Relaxed structures: Ca2LaPt2PdGa3

Hydrostatic pressure was applied to Ca2LaPt2PdGa3. The atoms and the lattice relaxed at each pressure.

Ca2LaPt2PdGa3 (Amm2), relaxed in r2SCAN (our DFT code) (doubtful: the k-mesh, or the interpolation on it, may be too coarse):
{"group": "Amm2", "cell": {"a": 4.12, "b": 12.494, "c": 7.162}, "sites": [["Ca", "4d", 0, 0.205, 0.996], ["Ga", "2b", 0.5, 0, 0.9747], ["Ga", "4e", 0.5, 0.1254, 0.3214], ["La", "2a", 0, 0, 0.6259], ["Pd", "2a", 0, 0, 0.203], ["Pt", "4e", 0.5, 0.1696, 0.6991]]}

Ca2LaPt2PdGa3 (Amm2), relaxed in SG4 (VASP) (doubtful: the k-mesh, or the interpolation on it, may be too coarse):
{"group": "Amm2", "cell": {"a": 4.112, "b": 12.333, "c": 7.073}, "sites": [["Ca", "4d", 0, 0.2061, 0.9961], ["Ga", "2b", 0.5, 0, 0.9708], ["Ga", "4e", 0.5, 0.1249, 0.3214], ["La", "2a", 0, 0, 0.625], ["Pd", "2a", 0, 0, 0.204], ["Pt", "4e", 0.5, 0.1672, 0.7009]]}

Ca2LaPt2PdGa3 (Amm2), relaxed in r2SCAN+SOC (our DFT code) (doubtful: the k-mesh, or the interpolation on it, may be too coarse):
{"group": "Amm2", "cell": {"a": 4.131, "b": 12.466, "c": 7.14}, "sites": [["Ca", "4d", 0, 0.2053, 0.9962], ["Ga", "2b", 0.5, 0, 0.9739], ["Ga", "4e", 0.5, 0.126, 0.3217], ["La", "2a", 0, 0, 0.6256], ["Pd", "2a", 0, 0, 0.2026], ["Pt", "4e", 0.5, 0.1692, 0.6994]]}

Ca2LaPt2PdGa3 (Amm2), relaxed in HSE06 (our DFT code) (doubtful: the k-mesh, or the interpolation on it, may be too coarse):
{"group": "Amm2", "cell": {"a": 4.142, "b": 12.518, "c": 7.178}, "sites": [["Ca", "4d", 0, 0.2049, 0.9967], ["Ga", "2b", 0.5, 0, 0.9705], ["Ga", "4e", 0.5, 0.1244, 0.3226], ["La", "2a", 0, 0, 0.6251], ["Pd", "2a", 0, 0, 0.2009], ["Pt", "4e", 0.5, 0.17, 0.7008]]}

Ca2LaPt2PdGa3 (Amm2), relaxed in HSE12 (our DFT code) (doubtful: the k-mesh, or the interpolation on it, may be too coarse):
{"group": "Amm2", "cell": {"a": 4.141, "b": 12.507, "c": 7.176}, "sites": [["Ca", "4d", 0, 0.2048, 0.9968], ["Ga", "2b", 0.5, 0, 0.9698], ["Ga", "4e", 0.5, 0.1236, 0.3228], ["La", "2a", 0, 0, 0.6254], ["Pd", "2a", 0, 0, 0.1996], ["Pt", "4e", 0.5, 0.171, 0.7013]]}

Ca2LaPt2PdGa3 (Amm2), at 3 GPa, relaxed in SG4 (VASP) (doubtful: the k-mesh, or the interpolation on it, may be too coarse):
{"group": "Amm2", "cell": {"a": 4.081, "b": 12.186, "c": 6.99}, "sites": [["Ca", "4d", 0, 0.2064, 0.9958], ["Ga", "2b", 0.5, 0, 0.9706], ["Ga", "4e", 0.5, 0.1245, 0.321], ["La", "2a", 0, 0, 0.6256], ["Pd", "2a", 0, 0, 0.2039], ["Pt", "4e", 0.5, 0.1677, 0.7016]]}

Ca2LaPt2PdGa3 (Amm2), at 3 GPa, relaxed in HSE12 (our DFT code) (doubtful: the k-mesh, or the interpolation on it, may be too coarse):
{"group": "Amm2", "cell": {"a": 4.109, "b": 12.341, "c": 7.086}, "sites": [["Ca", "4d", 0, 0.2052, 0.9966], ["Ga", "2b", 0.5, 0, 0.9686], ["Ga", "4e", 0.5, 0.1229, 0.3222], ["La", "2a", 0, 0, 0.6258], ["Pd", "2a", 0, 0, 0.1992], ["Pt", "4e", 0.5, 0.1714, 0.7027]]}

Ca2LaPt2PdGa3 (Amm2), at 6 GPa, relaxed in r2SCAN (our DFT code) (doubtful: the k-mesh, or the interpolation on it, may be too coarse):
{"group": "Amm2", "cell": {"a": 4.064, "b": 12.194, "c": 6.999}, "sites": [["Ca", "4d", 0, 0.2059, 0.9955], ["Ga", "2b", 0.5, 0, 0.9729], ["Ga", "4e", 0.5, 0.124, 0.3206], ["La", "2a", 0, 0, 0.6268], ["Pd", "2a", 0, 0, 0.2025], ["Pt", "4e", 0.5, 0.1701, 0.7011]]}

Ca2LaPt2PdGa3 (Amm2), at 6 GPa, relaxed in PBEsol (our DFT code) (doubtful: the k-mesh, or the interpolation on it, may be too coarse):
{"group": "Amm2", "cell": {"a": 4.042, "b": 12.08, "c": 6.925}, "sites": [["Ca", "4d", 0, 0.2064, 0.9955], ["Ga", "2b", 0.5, 0, 0.9708], ["Ga", "4e", 0.5, 0.1245, 0.3208], ["La", "2a", 0, 0, 0.626], ["Pd", "2a", 0, 0, 0.2036], ["Pt", "4e", 0.5, 0.1685, 0.7018]]}

Ca2LaPt2PdGa3 (Amm2), at 6 GPa, relaxed in SG4 (VASP) (doubtful: the k-mesh, or the interpolation on it, may be too coarse):
{"group": "Amm2", "cell": {"a": 4.054, "b": 12.062, "c": 6.917}, "sites": [["Ca", "4d", 0, 0.2067, 0.9954], ["Ga", "2b", 0.5, 0, 0.9705], ["Ga", "4e", 0.5, 0.1241, 0.3209], ["La", "2a", 0, 0, 0.6262], ["Pd", "2a", 0, 0, 0.2036], ["Pt", "4e", 0.5, 0.168, 0.7019]]}

Ca2LaPt2PdGa3 (Amm2), at 6 GPa, relaxed in HSE06 (our DFT code) (doubtful: the k-mesh, or the interpolation on it, may be too coarse):
{"group": "Amm2", "cell": {"a": 4.079, "b": 12.217, "c": 7.009}, "sites": [["Ca", "4d", 0, 0.2057, 0.9962], ["Ga", "2b", 0.5, 0, 0.969], ["Ga", "4e", 0.5, 0.1231, 0.3218], ["La", "2a", 0, 0, 0.626], ["Pd", "2a", 0, 0, 0.2004], ["Pt", "4e", 0.5, 0.1707, 0.7026]]}

Ca2LaPt2PdGa3 (Amm2), at 6 GPa, relaxed in HSE12 (our DFT code) (doubtful: the k-mesh, or the interpolation on it, may be too coarse):
{"group": "Amm2", "cell": {"a": 4.08, "b": 12.207, "c": 7.009}, "sites": [["Ca", "4d", 0, 0.2055, 0.9962], ["Ga", "2b", 0.5, 0, 0.9682], ["Ga", "4e", 0.5, 0.1223, 0.3221], ["La", "2a", 0, 0, 0.6263], ["Pd", "2a", 0, 0, 0.199], ["Pt", "4e", 0.5, 0.1718, 0.7032]]}

Ca2LaPt2PdGa3 (Amm2), at 9 GPa, relaxed in r2SCAN (our DFT code) (doubtful: the k-mesh, or the interpolation on it, may be too coarse):
{"group": "Amm2", "cell": {"a": 4.043, "b": 12.072, "c": 6.928}, "sites": [["Ca", "4d", 0, 0.2063, 0.9952], ["Ga", "2b", 0.5, 0, 0.9725], ["Ga", "4e", 0.5, 0.1235, 0.3204], ["La", "2a", 0, 0, 0.6274], ["Pd", "2a", 0, 0, 0.2023], ["Pt", "4e", 0.5, 0.1703, 0.7017]]}

Ca2LaPt2PdGa3 (Amm2), at 9 GPa, relaxed in PBEsol (our DFT code) (doubtful: the k-mesh, or the interpolation on it, may be too coarse):
{"group": "Amm2", "cell": {"a": 4.018, "b": 11.967, "c": 6.859}, "sites": [["Ca", "4d", 0, 0.2067, 0.9952], ["Ga", "2b", 0.5, 0, 0.9707], ["Ga", "4e", 0.5, 0.124, 0.3206], ["La", "2a", 0, 0, 0.6266], ["Pd", "2a", 0, 0, 0.2034], ["Pt", "4e", 0.5, 0.1688, 0.7022]]}

Ca2LaPt2PdGa3 (Amm2), at 9 GPa, relaxed in SG4 (VASP) (doubtful: the k-mesh, or the interpolation on it, may be too coarse):
{"group": "Amm2", "cell": {"a": 4.032, "b": 11.946, "c": 6.851}, "sites": [["Ca", "4d", 0, 0.2071, 0.995], ["Ga", "2b", 0.5, 0, 0.9704], ["Ga", "4e", 0.5, 0.1237, 0.3207], ["La", "2a", 0, 0, 0.6268], ["Pd", "2a", 0, 0, 0.2035], ["Pt", "4e", 0.5, 0.1684, 0.7023]]}

Ca2LaPt2PdGa3 (Amm2), at 9 GPa, relaxed in r2SCAN+SOC (our DFT code) (doubtful: the k-mesh, or the interpolation on it, may be too coarse):
{"group": "Amm2", "cell": {"a": 4.059, "b": 12.036, "c": 6.906}, "sites": [["Ca", "4d", 0, 0.2067, 0.9953], ["Ga", "2b", 0.5, 0, 0.9717], ["Ga", "4e", 0.5, 0.1237, 0.3204], ["La", "2a", 0, 0, 0.6274], ["Pd", "2a", 0, 0, 0.202], ["Pt", "4e", 0.5, 0.17, 0.702]]}

Ca2LaPt2PdGa3 (Amm2), at 9 GPa, relaxed in HSE06 (our DFT code) (doubtful: the k-mesh, or the interpolation on it, may be too coarse):
{"group": "Amm2", "cell": {"a": 4.054, "b": 12.099, "c": 6.937}, "sites": [["Ca", "4d", 0, 0.206, 0.9958], ["Ga", "2b", 0.5, 0, 0.9688], ["Ga", "4e", 0.5, 0.1226, 0.3217], ["La", "2a", 0, 0, 0.6266], ["Pd", "2a", 0, 0, 0.2002], ["Pt", "4e", 0.5, 0.171, 0.703]]}

Ca2LaPt2PdGa3 (Amm2), at 9 GPa, relaxed in HSE12 (our DFT code) (doubtful: the k-mesh, or the interpolation on it, may be too coarse):
{"group": "Amm2", "cell": {"a": 4.055, "b": 12.091, "c": 6.937}, "sites": [["Ca", "4d", 0, 0.2058, 0.9959], ["Ga", "2b", 0.5, 0, 0.9679], ["Ga", "4e", 0.5, 0.1218, 0.3221], ["La", "2a", 0, 0, 0.6269], ["Pd", "2a", 0, 0, 0.1987], ["Pt", "4e", 0.5, 0.1722, 0.7035]]}
